SrMgZn4 (P6/mmm)

SrMgZn4 was modelled from SrMgGa4 (P6/mmm) by replacing Ga by Zn.

Structure relaxed by r2SCAN in our DFT code. Relaxed separately: the hybrid HSE06 (our DFT code).

Computing times, on virtual CPUs of a shared AMD EPYC server
Method | k-points | One run
r2SCAN (our DFT code) | 9×9×5 | 31 s on 1 CPU
r2SCAN+SOC (our DFT code) | 9×9×5 | 48 s on 1 CPU
MS1 (VASP) | 9×9×5 | not given
HSE06 (our DFT code) | 7×7×4 | 40 s on 2 CPUs
One run is the wall time to compute the 6-atom cell from scratch, at fixed geometry with those k-points, plus any analysis of its bands, orbitals and charges, which differs between methods.

The plasma energy is the unscreened one, from the bands' slopes on the Fermi surface, which was sampled on a fine grid of its own, and not on the k-mesh. It is not the plasmon's energy, which is shifted by transitions between bands. Among metals that have been measured, Drude fits to optical data mostly come within 10% of such values for simple and noble metals. They are up to about 40% lower for transition metals and their compounds, and lower still for strongly correlated ones. The mean over directions is a root mean square, and can be far from the value in any one direction: here the values in the basal plane and along c differ by a factor of up to 3.2. The resistivity is only the part that phonons cause in a perfect, ordered crystal, by the Boltzmann equation with harmonic phonons and no thermal expansion. In tests, half of 74 compounds measured 1.1 to 2 times r2SCAN's value, or 1.2 to 2.1 times PBEsol's, in part from their defects. A quarter measured more, carbides often several times as much, and a few about a third less than was computed. The mean over directions is the inverse of the mean conductivity, and is near a polycrystal's value. HSE06 tends to make a metal's bands too wide and its moments too large, so a GGA is often nearer to measurement.

The crystal is hexagonal (P6/mmm). Its primitive cell in extended XYZ format, in Å:
6
Lattice="4.3842 0 0 -2.1921 3.7968 0 0 0 7.4019" pbc="T T T"
Mg 0 0 3.701
Zn 0 2.531 2.333
Zn 2.192 1.266 5.069
Zn 2.192 1.266 2.333
Zn 0 2.531 5.069
Sr 0 0 0

At 0 K, r2SCAN finds no imaginary vibration in a supercell of 108 atoms.

Property | r2SCAN | HSE06
Formation energy (eV/atom) | −0.248 | −0.203
Volume per atom (Å³) | 20.54 | 21.42
Resistivity from phonons at 300 K (mean over directions), in μΩ cm | 10.1 | n/a
Drude plasma energy (mean over directions), in eV | 5.70 | n/a

It has no band gap in r2SCAN. It has none in HSE06 either.